Crystal record: Al2TeS (P4/mmm)

Al2TeS was modelled from In2TeS (P4/mmm; itself made from InTe by substitution) by replacing In by Al.

How was it computed?
r2SCAN: meta-GGA DFT (VASP), gave the structure
PBEsol: plane-wave DFT (VASP), relaxed for itself
MACE-MPA-0: machine-learned potential, relaxed for itself

Computing times, on virtual CPUs of a shared Intel Xeon server
Method | k-points | One run
r2SCAN (VASP) | 9×9×6 | 49 s on 1 CPU
PBEsol (VASP) | 9×9×6 | 18 s on 1 CPU
HSE06 (VASP) | 5×5×3 | 1.9 min on 1 CPU
MACE-MPA-0 | n/a | under 1 s on 1 CPU
One run is the wall time to compute the 4-atom cell from scratch, at fixed geometry with those k-points, plus any analysis of its bands, orbitals and charges, which differs between methods.

A machine-learned potential finds that this structure, once disturbed, distorts and gains at least 74 meV per atom. The formation energy's elemental references include the S8 molecule. The Fermi velocity is from interpolated bands, which at times puts it 10 to 20% too low. The density of states is a broadened average over interpolated bands, and can be 20% or more from the value at the Fermi level itself.

Where are the atoms?
The crystal is tetragonal (P4/mmm). Its primitive cell in POSCAR format:
Al2TeS
1.0
3.9312 0 0
0 3.9312 0
0 0 5.553
S Al Te
1 2 1
Direct
0 0 0.5
0 0 0
0.5 0.5 0.5
0.5 0.5 0

What does the calculation predict?
Property | r2SCAN | PBEsol | MACE-MPA-0
Formation energy (eV/atom) | −0.268 | −0.286 | −0.258
Volume per atom (Å³) | 21.45 | 21.03 | 21.81
Bulk modulus (GPa) | n/a | 67 | 49
Density of states at E_F (states/eV per atom) | 0.33 | 0.35 | n/a
Highest phonon at Γ (cm⁻¹) | n/a | 292 | 247
Mean Fermi velocity (10⁵ m/s) | 8.8 | 8.4 | n/a

It has no band gap in r2SCAN.

What is known of its stability?
At 0 K, PBEsol finds it unstable, with imaginary vibration at the zone centre (down to 185i cm⁻¹).